Na2TaVO6 (P4/mmm)

The starting structure is that of K2TaNbO6 (P4/mmm), with Nb replaced by V, and K replaced by Na.

VASP relaxed the atoms and the lattice in PBE+U, with PBE PAW potentials (O, Na_pv, V_pv, Ta_pv), a 520 eV cutoff, Gaussian smearing of 0.05 eV, U = 3.25 eV on V d and 6×6×3 k-points along the computed cell's own vectors. r2SCAN was run once at that geometry, with no U, from the same starting spins. The spins are collinear and spin–orbit coupling is left out, so no moment has an orbital part. An atom's moment is the part within a sphere round it, so the atoms' moments needn't add up to the cell's.

Computing times, on virtual CPUs of a shared server
Method | k-points | Work | Runs | Total CPU time
PBE+U (VASP) | 6×6×3 | 1 cell of 10 atoms, relaxed | 6 | 69 min
r2SCAN (VASP) | 6×6×3 | 1 cell of 10 atoms, fixed geometry | 1 | 7.3 min
A total includes any relaxation, mostly from another method's geometry, and further runs for band edges, spin states, other properties or references, whose cells and meshes can differ.

A machine-learned potential finds that the relaxed structure, once disturbed, distorts and gains about 54 meV per atom or more. The PBE+U formation energy is against the pure elements, each relaxed by the same method but with no U on V. It includes the fitted corrections of Wang et al. (2021) that the Materials Project uses: −0.687 eV for each O and −1.700 eV for each V. In a test on known compounds, such values lay typically 0.05 eV per atom from measured enthalpies, and over 0.18 in one case of ten. It doesn't show whether the crystal is stable against other compounds.

The crystal is tetragonal, P4/mmm (No. 123), with a = 3.903 Å, c = 7.736 Å. These and the sites are of the conventional cell, and the computed one has 10 atoms.

Element | Site | Position | Spin moment in PBE+U (μB) | Spin moment in r2SCAN (μB)
O | 2g | 0, 0, 0.2589 | 0.00 | 0.00
O | 2f | 0, 1/2, 0 | 0.00 | 0.00
O | 2e | 0, 1/2, 1/2 | 0.00 | 0.00
Na | 2h | 1/2, 1/2, 0.2732 | 0.00 | 0.00
V | 1b | 0, 0, 1/2 | 0.00 | 0.00
Ta | 1a | 0, 0, 0 | 0.00 | 0.00

Property | Method and value
Net spin moment of the 10-atom cell | PBE+U gives 0.00 μB, r2SCAN gives 0.00 μB
Formation energy | PBE+U gives −2.632 eV/atom
Volume | PBE+U gives 11.78 Å³ per atom

In PBE+U the state given has no atom with a moment of 0.1 μB or more, and a gap at the computed k-points. Its spins started with sizes of 3 μB on V. The crystal was first relaxed from a start with parallel spins, and two other patterns of signs were then tried at that geometry. Both ended with much the same moments as the first. An order that wasn't tried may lie lower. The relaxation kept the symmetry of the atoms and their starting spins. Any distortions of under 0.02 Å were then averaged out.